Crystal record: RuBi2 (Pnnm)

RuBi2 was modelled from RuSb2 (Pnnm) by replacing Sb by Bi.

We optimised the atoms and lattice with plane-wave r2SCAN in VASP, keeping the symmetry. For comparison we relaxed it with PBEsol (VASP), the machine-learned potential PET-MAD-S 1.6 and LAK (VASP).

Computing times, on virtual CPUs of a shared Intel Xeon server
Method | k-points | One run
r2SCAN (VASP) | 6×6×12 | 5.7 min on 2 CPUs
PBEsol (VASP) | 6×6×12 | 3.6 min on 1 CPU
LAK (VASP) | 6×6×12 | 4.8 min on 2 CPUs
PET-MAD-S 1.6 | n/a | under 1 s on 1 CPU
One run is the wall time to compute the 6-atom cell from scratch, at fixed geometry with those k-points, plus any analysis of its bands, orbitals and charges, which differs between methods.

Spin-orbit coupling is left out of the properties listed below, though the crystal holds Bi. The density of states is a broadened average over interpolated bands, and can be 20% or more from the value at the Fermi level itself.

{"space_group": "Pnnm (No. 58)", "abc_angstrom": [6.221, 6.968, 3.338], "angles": [90, 90, 90], "sites": [["Ru", "2a", 0, 0, 0], ["Bi", "4g", 0.1868, 0.3549, 0]]}

Property | r2SCAN | PBEsol | PET-MAD-S 1.6 | LAK
Band gap (eV) | 0.00 | 0.00 | n/a | 0.10
Formation energy (eV/atom) | 0.088 | 0.103 | 0.070 | n/a
Volume per atom (Å³) | 24.12 | 23.51 | 24.02 | 25.82
Bulk modulus (GPa) | 103 | 106 | 102 | n/a
Density of states at E_F (states/eV per atom) | 0.14 | 0.25 | n/a | n/a
Shear modulus (GPa) | 64 | 59 | 61 | n/a
Debye temperature from elasticity (K) | 264 | 254 | 259 | n/a
Highest phonon at Γ (cm⁻¹) | n/a | n/a | 209 | n/a

It has no band gap in r2SCAN, and the states at the Fermi level are mainly Ru d and Bi p.

At 0 K, local-orbital rev-vdW-DF2 in the program CP2K finds no imaginary vibration at the zone centre. In r2SCAN it is unstable against its elements.